Relaxed structures: SnGe2

Films of SnGe2 with (11-20) faces were cut to different thicknesses. Hydrogen caps every broken bond. Indices refer to the conventional cell of the ordered crystal (P3m1). On the cubic axes of the simpler crystal in which Ge and Sn aren't told apart, (11-20) is of the type {110}. The in-plane lattice was held at the bulk's, and all atoms relaxed.

The (11-20) surface of SnGe2 (P3m1), 4.3 Å film, hydrogen-capped, relaxed in PBE (GPAW):
24
Lattice="10.5182 0 0 0 7.429 0 0 0 17.9779" pbc="T T F"
H 0.619 2.927 6.447
H 7.481 0.346 6.535
H 7.377 4.436 6.648
H 3.749 1.801 6.739
H 4.012 5.607 6.734
H 0.536 7.018 6.726
Sn 6.961 1.221 7.941
Sn 0.047 3.737 7.871
Ge 7.915 3.689 7.917
Ge 0.997 6.205 7.985
Ge 4.307 1.16 8.057
Ge 3.466 6.249 8.057
Ge 3.466 2.535 9.921
Ge 4.307 4.875 9.921
Ge 0.997 2.49 9.993
Sn 6.961 4.936 10.037
Sn 0.047 0.022 10.107
Ge 7.915 7.404 10.061
H 4.012 1.893 11.244
H 3.749 5.515 11.239
H 7.377 0.721 11.33
H 0.536 3.304 11.252
H 7.481 4.06 11.443
H 0.619 6.641 11.531

The (11-20) surface of SnGe2 (P3m1), 6.4 Å film, hydrogen-capped, relaxed in PBE (GPAW):
30
Lattice="10.5182 0 0 0 7.429 0 0 0 20.1225" pbc="T T F"
H 7.413 0.369 6.495
H 0.622 2.861 6.485
H 7.391 4.474 6.644
H 0.603 6.979 6.647
H 3.673 1.811 6.804
H 4.094 5.606 6.802
Sn 6.93 1.242 7.918
Sn 0.053 3.724 7.882
Ge 7.91 3.702 7.909
Ge 1.021 6.188 7.937
Ge 4.275 1.185 8.113
Ge 3.491 6.235 8.109
Sn 0.049 0.007 10.061
Ge 7.896 0.017 10.061
Ge 0.959 2.506 10.061
Ge 3.459 2.506 10.061
Ge 4.297 4.915 10.061
Sn 6.985 4.948 10.061
Ge 4.275 1.185 12.009
Ge 3.491 6.235 12.013
Sn 6.93 1.242 12.204
Sn 0.053 3.724 12.241
Ge 7.91 3.702 12.213
Ge 1.021 6.188 12.186
H 3.673 1.811 13.319
H 4.094 5.606 13.32
H 7.391 4.474 13.478
H 0.603 6.979 13.475
H 7.413 0.369 13.627
H 0.622 2.861 13.638

The (11-20) surface of SnGe2 (P3m1), 8.6 Å film, hydrogen-capped, relaxed in PBE (GPAW):
36
Lattice="10.5182 0 0 0 7.429 0 0 0 22.267" pbc="T T F"
H 0.604 2.863 6.449
H 7.383 0.376 6.466
H 7.399 4.479 6.63
H 0.633 6.977 6.634
H 3.635 1.817 6.862
H 4.138 5.596 6.863
Sn 6.923 1.247 7.899
Sn 0.058 3.717 7.863
Ge 7.909 3.706 7.899
Ge 1.033 6.178 7.925
Ge 4.275 1.185 8.153
Ge 3.496 6.233 8.15
Sn 0.051 0 10.046
Ge 7.897 0.014 10.035
Ge 0.97 2.496 10.043
Ge 3.473 2.492 10.121
Ge 4.281 4.929 10.127
Sn 6.975 4.949 10.058
Ge 4.281 1.215 12.14
Ge 3.473 6.206 12.146
Sn 6.975 1.234 12.209
Sn 0.051 3.715 12.221
Ge 7.897 3.729 12.232
Ge 0.97 6.21 12.224
Ge 3.496 2.518 14.117
Ge 4.275 4.9 14.114
Ge 1.033 2.464 14.342
Sn 0.058 0.003 14.404
Sn 6.923 4.962 14.368
Ge 7.909 7.42 14.368
H 4.138 1.881 15.404
H 3.635 5.531 15.405
H 7.399 0.764 15.637
H 0.633 3.262 15.633
H 7.383 4.091 15.801
H 0.604 6.578 15.818
